Monoclinic Hf2SnS3Se3 from first principles

The starting structure is that of HfSe2 (P-3m1), with 1/3 of the Hf replaced by Sn and 1/2 of the Se replaced by S in one ordered arrangement.

The geometry is from PBE+D3(BJ) (VASP, 450 eV cutoff) under symmetry constraints. Single-point runs followed with the hybrid PBE0@PBE (GPAW). Values from the machine-learned potential PET-OMat-S+D3(BJ) follow a separate relaxation.

Computing times, on virtual CPUs of a shared server
Method | k-points | One run
PBE+D3(BJ) (VASP) | 7×4×7 | not given
LAK (VASP) | 7×4×7 | not given
PBE0@PBE (GPAW) | 4×2×4 | 10 min on 2 CPUs
PET-OMat-S+D3(BJ) | n/a | under 1 s on 1 CPU
One run is the wall time to compute the 9-atom cell from scratch, at fixed geometry with those k-points, plus any analysis of its bands, orbitals and charges, which differs between methods.

The PBE0@PBE k-mesh misses a band edge, which was reached by a step of 0.28 eV along the PBE+D3(BJ) bands. The formation energy's elemental references include the S8 molecule.

Property | Method and value
Band gap (eV) | PBE+D3(BJ) gives 0.26, PBE0@PBE gives 1.71
Formation energy (eV/atom) | PBE+D3(BJ) gives −1.109, PET-OMat-S+D3(BJ) gives −1.121
Volume per atom (Å³) | PBE+D3(BJ) gives 23.50, PET-OMat-S+D3(BJ) gives 23.49
Bulk modulus (GPa) | PET-OMat-S+D3(BJ) gives 39

At 0 K, PET-OMat-S+D3(BJ) finds no imaginary vibration in a supercell of 72 atoms.

data_Hf2SnS3Se3
_symmetry_space_group_name_H-M 'Cm'
_symmetry_Int_Tables_number 8
_cell_length_a 19.157
_cell_length_b 3.692
_cell_length_c 5.983
_cell_angle_alpha 90
_cell_angle_beta 91.42
_cell_angle_gamma 90
loop_
_atom_site_label
_atom_site_fract_x
_atom_site_fract_y
_atom_site_fract_z
S1 0.4394 0 0.7659
S2 0.2208 0 0.2374
S3 0.5599 0 0.2402
Se1 0.89 0 0.2827
Se2 0.7793 0 0.7391
Se3 0.111 0 0.7223
Sn1 0.0004 0 0.9979
Hf1 0.3318 0 0.018
Hf2 0.6674 0 0.9966